Relaxed structures: LaScAl2O6

One point defect at a time was put into LaScAl2O6: La vacancy; Sc-on-La antisite. The perfect cell has 40 atoms. Its lattice was held, and the atoms relaxed.

A neutral La vacancy in LaScAl2O6 (Imm2), 40-atom cell, spin-polarized, relaxed in PBE (VASP):
{"group": "Fmm2", "cell": {"a": 10.694, "b": 14.974, "c": 10.521}, "sites": [["Al", "8c", 0, 0.1231, 0.508], ["Al", "8c", 0, 0.1237, 0.9922], ["Al", "16e", 0.2433, 0.1207, 0.753], ["La", "4a", 0, 0, 0.2505], ["La", "8b", 0.25, 0.25, 0.4997], ["O", "4a", 0, 0, 0.4687], ["O", "4a", 0, 0, 0.9578], ["O", "8b", 0.25, 0.25, 0.2173], ["O", "8c", 0, 0.2496, 0.0629], ["O", "8d", 0.2413, 0, 0.314], ["O", "16e", 0.1156, 0.1503, 0.3634], ["O", "16e", 0.117, 0.1554, 0.8664], ["O", "16e", 0.133, 0.0956, 0.1099], ["O", "16e", 0.1392, 0.1024, 0.6116], ["Sc", "8c", 0, 0.2495, 0.2674], ["Sc", "8d", 0.2387, 0, 0.5176]]}

A neutral Sc-on-La antisite in LaScAl2O6 (Imm2), 40-atom cell, relaxed in PBE (VASP):
{"group": "Fmm2", "cell": {"a": 10.694, "b": 14.974, "c": 10.521}, "sites": [["Al", "8c", 0, 0.1193, 0.99], ["Al", "8c", 0, 0.124, 0.5041], ["Al", "16e", 0.2474, 0.1241, 0.7528], ["La", "4a", 0, 0, 0.2499], ["La", "8b", 0.25, 0.25, 0.4978], ["O", "4a", 0, 0, 0.4664], ["O", "4a", 0, 0, 0.93], ["O", "8b", 0.25, 0.25, 0.2138], ["O", "8c", 0, 0.2474, 0.5643], ["O", "8d", 0.2465, 0, 0.3138], ["O", "16e", 0.1166, 0.1558, 0.8657], ["O", "16e", 0.117, 0.1491, 0.3677], ["O", "16e", 0.1264, 0.092, 0.6267], ["O", "16e", 0.1354, 0.0958, 0.109], ["Sc", "4a", 0, 0, 0.7291], ["Sc", "8c", 0, 0.2499, 0.2673], ["Sc", "8d", 0.2441, 0, 0.5175]]}
